RuRhBr6 (P-31m)

RuRhBr6 was derived from RuIrBr6 (P-31m; itself made from RuBr3 by substitution) by replacing Ir by Rh.

How was it computed?
Structure relaxed by PBE+D3(BJ) in the program VASP. Also run on that structure: r2SCAN+rVV10 (VASP).

Computing times, on virtual CPUs of a shared server
Method | k-points | One run
PBE+D3(BJ) (VASP) | 7×7×7 | 2.9 min on 2 CPUs
r2SCAN+rVV10 (VASP) | 7×7×7 | 24 min on 4 CPUs
One run is the wall time to compute the 8-atom cell from scratch, at fixed geometry with those k-points, plus any analysis of its bands, orbitals and charges, which differs between methods.

The density of states is a broadened average over interpolated bands, and can be 20% or more from the value at the Fermi level itself. The orbitals' densities at the program's own Fermi level add up to more than the PBE+D3(BJ) density of states. Two such values in three are over 10% too low, and some by half. The formation energy's elemental references include the Br2 molecule. The spins were started parallel, and another order may lie lower. A review of the runs doubts the spin moment per atom and density of states from LDA (SIESTA), as the smearing may have much effect on the result.

Where are the atoms?
{"space_group": "P-31m (No. 162)", "abc_angstrom": [6.39, 6.39, 6.04], "angles": [90, 90, 120], "sites": [["Br", "6k", 0, 0.3123, 0.251], ["Ru", "1a", 0, 0, 0], ["Rh", "1b", 0, 0, 0.5]]}

What does the calculation predict?
Property | PBE+D3(BJ) | r2SCAN+rVV10
Band gap (eV) | 0.00 | 0.20
Formation energy (eV/atom) | −0.528 | n/a
Spin moment per atom (μB) | 0.12 | 0.13
Volume per atom (Å³) | 26.70 | n/a
Density of states at E_F (states/eV per atom) | 0.47 | n/a

It has no band gap in PBE+D3(BJ), and the states at the Fermi level are mainly Ru d and Br p. Local-orbital LDA in the program SIESTA disagrees on the density of states at E_F, giving 0.80 states/eV per atom.